Relaxed structures: HfZr2C3

In HfZr2C3, one C atom in 15 (next to 4 Hf and 2 Zr) was replaced by B, O or P. All runs used one cell of 30 atoms, in which the atoms and the lattice relaxed.

HfZr2C3 (I4/mmm), relaxed in r2SCAN:
{"group": "I4/mmm", "cell": {"a": 3.315, "c": 14.064}, "sites": [["C", "2b", 0, 0, 0.5], ["C", "4e", 0, 0, 0.1655], ["Hf", "2a", 0, 0, 0], ["Zr", "4e", 0, 0, 0.3338]]}

HfZr2C3 (I4/mmm), relaxed in r2SCAN+D3(BJ)-ATM:
{"group": "I4/mmm", "cell": {"a": 3.308, "c": 14.034}, "sites": [["C", "2b", 0, 0, 0.5], ["C", "4e", 0, 0, 0.1655], ["Hf", "2a", 0, 0, 0], ["Zr", "4e", 0, 0, 0.3338]]}

B substituting for C (next to 4 Hf and 2 Zr) in HfZr2C3 (I4/mmm), 1 in 15, relaxed in r2SCAN:
{"group": "I4/m", "cell": {"a": 7.431, "c": 14.088}, "sites": [["B", "2b", 0, 0, 0.5], ["C", "4e", 0, 0, 0.1658], ["C", "8h", 0.0981, 0.7003, 0], ["C", "16i", 0.1003, 0.6992, 0.334], ["Hf", "2a", 0, 0, 0], ["Hf", "8h", 0.1021, 0.695, 0.5], ["Zr", "4e", 0, 0, 0.3309], ["Zr", "16i", 0.1007, 0.6994, 0.1664]]}

B substituting for C (next to 4 Hf and 2 Zr) in HfZr2C3 (I4/mmm), 1 in 15, relaxed in PBEsol:
{"group": "I4/m", "cell": {"a": 7.366, "c": 13.971}, "sites": [["B", "2b", 0, 0, 0.5], ["C", "4e", 0, 0, 0.1659], ["C", "8h", 0.0984, 0.7002, 0], ["C", "16i", 0.1002, 0.6993, 0.334], ["Hf", "2a", 0, 0, 0], ["Hf", "8h", 0.1022, 0.6947, 0.5], ["Zr", "4e", 0, 0, 0.3306], ["Zr", "16i", 0.1008, 0.6994, 0.1665]]}

B substituting for C (next to 4 Hf and 2 Zr) in HfZr2C3 (I4/mmm), 1 in 15, relaxed in r2SCAN+D3(BJ)-ATM:
{"group": "I4/m", "cell": {"a": 7.414, "c": 14.058}, "sites": [["B", "2b", 0, 0, 0.5], ["C", "4e", 0, 0, 0.1658], ["C", "8h", 0.0981, 0.7003, 0], ["C", "16i", 0.1003, 0.6992, 0.334], ["Hf", "2a", 0, 0, 0], ["Hf", "8h", 0.1021, 0.6951, 0.5], ["Zr", "4e", 0, 0, 0.331], ["Zr", "16i", 0.1007, 0.6994, 0.1664]]}

O substituting for C (next to 4 Hf and 2 Zr) in HfZr2C3 (I4/mmm), 1 in 15, relaxed in r2SCAN:
{"group": "I4/m", "cell": {"a": 7.405, "c": 14.052}, "sites": [["C", "4e", 0, 0, 0.1671], ["C", "8h", 0.1001, 0.699, 0], ["C", "16i", 0.0994, 0.7017, 0.3357], ["Hf", "2a", 0, 0, 0], ["Hf", "8h", 0.1031, 0.6934, 0.5], ["O", "2b", 0, 0, 0.5], ["Zr", "4e", 0, 0, 0.3296], ["Zr", "16i", 0.1011, 0.6996, 0.166]]}

O substituting for C (next to 4 Hf and 2 Zr) in HfZr2C3 (I4/mmm), 1 in 15, relaxed in PBEsol:
{"group": "I4/m", "cell": {"a": 7.343, "c": 13.941}, "sites": [["C", "4e", 0, 0, 0.167], ["C", "8h", 0.1002, 0.6991, 0], ["C", "16i", 0.0994, 0.7015, 0.3354], ["Hf", "2a", 0, 0, 0], ["Hf", "8h", 0.1026, 0.6943, 0.5], ["O", "2b", 0, 0, 0.5], ["Zr", "4e", 0, 0, 0.33], ["Zr", "16i", 0.1008, 0.6998, 0.1661]]}

O substituting for C (next to 4 Hf and 2 Zr) in HfZr2C3 (I4/mmm), 1 in 15, relaxed in r2SCAN+D3(BJ)-ATM:
{"group": "I4/m", "cell": {"a": 7.389, "c": 14.022}, "sites": [["C", "4e", 0, 0, 0.1671], ["C", "8h", 0.1001, 0.6989, 0], ["C", "16i", 0.0994, 0.7017, 0.3356], ["Hf", "2a", 0, 0, 0], ["Hf", "8h", 0.103, 0.6936, 0.5], ["O", "2b", 0, 0, 0.5], ["Zr", "4e", 0, 0, 0.3297], ["Zr", "16i", 0.101, 0.6997, 0.166]]}

P substituting for C (next to 4 Hf and 2 Zr) in HfZr2C3 (I4/mmm), 1 in 15, relaxed in r2SCAN:
{"group": "I4/m", "cell": {"a": 7.478, "c": 14.193}, "sites": [["C", "4e", 0, 0, 0.1646], ["C", "8h", 0.1004, 0.7021, 0], ["C", "16i", 0.1007, 0.6987, 0.3337], ["Hf", "2a", 0, 0, 0], ["Hf", "8h", 0.1066, 0.6849, 0.5], ["P", "2b", 0, 0, 0.5], ["Zr", "4e", 0, 0, 0.3246], ["Zr", "16i", 0.1012, 0.6991, 0.1668]]}

P substituting for C (next to 4 Hf and 2 Zr) in HfZr2C3 (I4/mmm), 1 in 15, relaxed in PBEsol:
{"group": "I4/m", "cell": {"a": 7.415, "c": 14.07}, "sites": [["C", "4e", 0, 0, 0.1644], ["C", "8h", 0.1011, 0.702, 0], ["C", "16i", 0.1006, 0.6988, 0.3336], ["Hf", "2a", 0, 0, 0], ["Hf", "8h", 0.1061, 0.685, 0.5], ["P", "2b", 0, 0, 0.5], ["Zr", "4e", 0, 0, 0.3246], ["Zr", "16i", 0.1013, 0.6992, 0.1668]]}

P substituting for C (next to 4 Hf and 2 Zr) in HfZr2C3 (I4/mmm), 1 in 15, relaxed in r2SCAN+D3(BJ)-ATM:
{"group": "I4/m", "cell": {"a": 7.461, "c": 14.161}, "sites": [["C", "4e", 0, 0, 0.1645], ["C", "8h", 0.1005, 0.7021, 0], ["C", "16i", 0.1007, 0.6987, 0.3337], ["Hf", "2a", 0, 0, 0], ["Hf", "8h", 0.1065, 0.685, 0.5], ["P", "2b", 0, 0, 0.5], ["Zr", "4e", 0, 0, 0.3246], ["Zr", "16i", 0.1013, 0.6991, 0.1667]]}
